Relaxed structures: SiSn

Biaxial strain was applied to SiSn in the (0001) plane. Positive strain is tensile. The atoms and the rest of the lattice relaxed, so that the only stress is the imposed one.

SiSn (R3m), -1% biaxial strain in the (0001) plane, relaxed in PBEsol (VASP):
{"group": "R3m", "cell": {"a": 4.196, "c": 73.041}, "sites": [["Si", "3a", 0, 0, 0.1903], ["Si", "3a", 0, 0, 0.2857], ["Si", "3a", 0, 0, 0.4286], ["Si", "3a", 0, 0, 0.5714], ["Si", "3a", 0, 0, 0.7141], ["Si", "3a", 0, 0, 0.8094], ["Si", "3a", 0, 0, 0.9999], ["Sn", "3a", 0, 0, 0.1548], ["Sn", "3a", 0, 0, 0.2502], ["Sn", "3a", 0, 0, 0.3929], ["Sn", "3a", 0, 0, 0.5357], ["Sn", "3a", 0, 0, 0.6786], ["Sn", "3a", 0, 0, 0.774], ["Sn", "3a", 0, 0, 0.9644]]}

SiSn (R3m), -2% biaxial strain in the (0001) plane, relaxed in PBEsol (VASP):
{"group": "R3m", "cell": {"a": 4.153, "c": 73.39}, "sites": [["Si", "3a", 0, 0, 0.0002], ["Si", "3a", 0, 0, 0.1907], ["Si", "3a", 0, 0, 0.286], ["Si", "3a", 0, 0, 0.4287], ["Si", "3a", 0, 0, 0.5716], ["Si", "3a", 0, 0, 0.7145], ["Si", "3a", 0, 0, 0.8098], ["Sn", "3a", 0, 0, 0.0355], ["Sn", "3a", 0, 0, 0.2259], ["Sn", "3a", 0, 0, 0.3213], ["Sn", "3a", 0, 0, 0.4641], ["Sn", "3a", 0, 0, 0.607], ["Sn", "3a", 0, 0, 0.7497], ["Sn", "3a", 0, 0, 0.845]]}

SiSn (R3m), -3% biaxial strain in the (0001) plane, relaxed in PBEsol (VASP):
{"group": "R3m", "cell": {"a": 4.111, "c": 73.762}, "sites": [["Si", "3a", 0, 0, 0.0003], ["Si", "3a", 0, 0, 0.1908], ["Si", "3a", 0, 0, 0.2861], ["Si", "3a", 0, 0, 0.4288], ["Si", "3a", 0, 0, 0.5717], ["Si", "3a", 0, 0, 0.7146], ["Si", "3a", 0, 0, 0.8099], ["Sn", "3a", 0, 0, 0.0354], ["Sn", "3a", 0, 0, 0.2258], ["Sn", "3a", 0, 0, 0.3211], ["Sn", "3a", 0, 0, 0.464], ["Sn", "3a", 0, 0, 0.6069], ["Sn", "3a", 0, 0, 0.7496], ["Sn", "3a", 0, 0, 0.8449]]}

SiSn (R3m), -3% biaxial strain in the (0001) plane, other dimensions held, relaxed in PBEsol (VASP):
{"group": "R3m", "cell": {"a": 4.111, "c": 72.711}, "sites": [["Si", "3a", 0, 0, 0.0002], ["Si", "3a", 0, 0, 0.1907], ["Si", "3a", 0, 0, 0.286], ["Si", "3a", 0, 0, 0.4287], ["Si", "3a", 0, 0, 0.5716], ["Si", "3a", 0, 0, 0.7145], ["Si", "3a", 0, 0, 0.8098], ["Sn", "3a", 0, 0, 0.0355], ["Sn", "3a", 0, 0, 0.2259], ["Sn", "3a", 0, 0, 0.3212], ["Sn", "3a", 0, 0, 0.4641], ["Sn", "3a", 0, 0, 0.607], ["Sn", "3a", 0, 0, 0.7497], ["Sn", "3a", 0, 0, 0.845]]}
